Relaxed structures: Cd3HgS4

In Cd3HgS4, every Cd atom was replaced by Mg, Mn or Zn. Each began in the structure of Cd3HgS4, and the atoms and the lattice relaxed within its symmetry.

Mg3HgS4 (Pmm2), relaxed in PBEsol (VASP):
{"group": "Pmm2", "cell": {"a": 4.052, "b": 8.06, "c": 5.682}, "sites": [["Hg", "1b", 0, 0.5, 0.0043], ["Mg", "1a", 0, 0, 0.9951], ["Mg", "2h", 0.5, 0.246, 0.4994], ["S", "1c", 0.5, 0, 0.753], ["S", "1d", 0.5, 0.5, 0.7324], ["S", "2g", 0, 0.2401, 0.2582]]}

Mg3HgS4 (Pmm2), relaxed in r2SCAN (VASP):
{"group": "Pmm2", "cell": {"a": 4.054, "b": 8.088, "c": 5.705}, "sites": [["Hg", "1b", 0, 0.5, 0.0053], ["Mg", "1a", 0, 0, 0.9955], ["Mg", "2h", 0.5, 0.2451, 0.4997], ["S", "1c", 0.5, 0, 0.7537], ["S", "1d", 0.5, 0.5, 0.7279], ["S", "2g", 0, 0.2385, 0.2591]]}

Mn3HgS4 (Pmm2), spin-polarized, not the ground state, relaxed in PBEsol (VASP):
{"group": "Pmm2", "cell": {"a": 3.988, "b": 7.932, "c": 5.599}, "sites": [["Hg", "1b", 0, 0.5, 0.0034], ["Mn", "1a", 0, 0, 0.9978], ["Mn", "2h", 0.5, 0.2434, 0.4995], ["S", "1c", 0.5, 0, 0.7566], ["S", "1d", 0.5, 0.5, 0.7187], ["S", "2g", 0, 0.2367, 0.2622]]}

Mn3HgS4 (Pmm2), spin-polarized, not the ground state, relaxed in r2SCAN (VASP):
{"group": "Pmm2", "cell": {"a": 4.045, "b": 8.063, "c": 5.689}, "sites": [["Hg", "1b", 0, 0.5, 0.005], ["Mn", "1a", 0, 0, 0.9961], ["Mn", "2h", 0.5, 0.2453, 0.5], ["S", "1c", 0.5, 0, 0.754], ["S", "1d", 0.5, 0.5, 0.7247], ["S", "2g", 0, 0.238, 0.2601]]}

Zn3HgS4 (Pmm2), relaxed in HSE06 (VASP):
{"group": "Pmm2", "cell": {"a": 3.906, "b": 7.853, "c": 5.556}, "sites": [["Hg", "1b", 0, 0.5, 0.0054], ["S", "1c", 0.5, 0, 0.7582], ["S", "1d", 0.5, 0.5, 0.7115], ["S", "2g", 0, 0.2335, 0.2626], ["Zn", "1a", 0, 0, 0.9989], ["Zn", "2h", 0.5, 0.2407, 0.5004]]}

Zn3HgS4 (Pmm2), relaxed in PBEsol (VASP):
{"group": "Pmm2", "cell": {"a": 3.859, "b": 7.764, "c": 5.509}, "sites": [["Hg", "1b", 0, 0.5, 0.0061], ["S", "1c", 0.5, 0, 0.7587], ["S", "1d", 0.5, 0.5, 0.7083], ["S", "2g", 0, 0.2322, 0.2636], ["Zn", "1a", 0, 0, 0.9985], ["Zn", "2h", 0.5, 0.2399, 0.5006]]}

Zn3HgS4 (Pmm2), relaxed in r2SCAN (VASP):
{"group": "Pmm2", "cell": {"a": 3.877, "b": 7.819, "c": 5.543}, "sites": [["Hg", "1b", 0, 0.5, 0.0079], ["S", "1c", 0.5, 0, 0.7582], ["S", "1d", 0.5, 0.5, 0.7072], ["S", "2g", 0, 0.2313, 0.2636], ["Zn", "1a", 0, 0, 0.9977], ["Zn", "2h", 0.5, 0.2402, 0.5009]]}

Mn3HgS4 (Pmm2), held on the lattice of Cd3HgS4, spin-polarized, relaxed in HSE06 (VASP):
{"group": "Pmm2", "cell": {"a": 4.176, "b": 8.346, "c": 5.901}, "sites": [["Hg", "1b", 0, 0.5, 0.002], ["Mn", "1a", 0, 0, 0.9987], ["Mn", "2h", 0.5, 0.2461, 0.5], ["S", "1c", 0.5, 0, 0.753], ["S", "1d", 0.5, 0.5, 0.7311], ["S", "2g", 0, 0.2412, 0.2576]]}

Mn3HgS4 (Pmm2), held on the lattice of Cd3HgS4, spin-polarized, relaxed in PBEsol (VASP):
{"group": "Pmm2", "cell": {"a": 4.14, "b": 8.273, "c": 5.842}, "sites": [["Hg", "1b", 0, 0.5, 0.0012], ["Mn", "1a", 0, 0, 0.0005], ["Mn", "2h", 0.5, 0.2446, 0.5004], ["S", "1c", 0.5, 0, 0.7546], ["S", "1d", 0.5, 0.5, 0.7214], ["S", "2g", 0, 0.238, 0.2608]]}

Mn3HgS4 (Pmm2), held on the lattice of Cd3HgS4, spin-polarized, relaxed in r2SCAN (VASP):
{"group": "Pmm2", "cell": {"a": 4.175, "b": 8.344, "c": 5.894}, "sites": [["Hg", "1b", 0, 0.5, 0.0021], ["Mn", "1a", 0, 0, 0.9994], ["Mn", "2h", 0.5, 0.2452, 0.5003], ["S", "1c", 0.5, 0, 0.7539], ["S", "1d", 0.5, 0.5, 0.725], ["S", "2g", 0, 0.239, 0.2595]]}
